Cubic BaCd3S4 from first principles

BaCd3S4 was derived from BaO (Fm-3m) by replacing 75% of the Ba by Cd in an ordered pattern, then replacing O by S.

How was it computed?
The geometry is from PBE (VASP, 520 eV cutoff) under symmetry constraints. Single-point runs followed with r2SCAN (Quantum ESPRESSO). Values from the machine-learned potential MACE-MPA-0 follow a separate relaxation.

Computing times, on virtual CPUs of a shared server
Method | k-points | One run
PBE (VASP) | 4×4×4 | not given
r2SCAN (Quantum ESPRESSO) | 4×4×4 | 6.6 min on 4 CPUs
MACE-MPA-0 | n/a | under 1 s on 1 CPU
One run is the wall time to compute the 8-atom cell from scratch, at fixed geometry with those k-points, plus any analysis of its bands, orbitals and charges, which differs between methods.

A machine-learned potential finds that this structure, once disturbed, distorts and gains at least 195 meV per atom. The formation energy's elemental references include the S8 molecule.

What does the calculation predict?
Band gap (eV): PBE gives 0.00, r2SCAN gives 0.13
Formation energy (eV/atom): PBE gives −0.704, MACE-MPA-0 gives −0.727
Volume per atom (Å³): PBE gives 24.74, MACE-MPA-0 gives 24.52
Bulk modulus (GPa): PBE gives 54, MACE-MPA-0 gives 54
Shear modulus (GPa): PBE gives 22, MACE-MPA-0 gives 23
Highest TO phonon at Γ (cm⁻¹): PBE gives 320, MACE-MPA-0 gives 307

It has no band gap in PBE.

What is known of its stability?
At 0 K, PBE finds it unstable, with imaginary vibration at the zone centre (down to 85i cm⁻¹).

Where are the atoms?
Cubic, Pm-3m (No. 221), with a = 5.828 Å
S 3c (0, 1/2, 1/2), 1a (0, 0, 0)
Cd 3d (0, 0, 1/2)
Ba 1b (1/2, 1/2, 1/2)

Ba has 6 S at 2.91 Å; Cd has 6 S at 2.91 Å.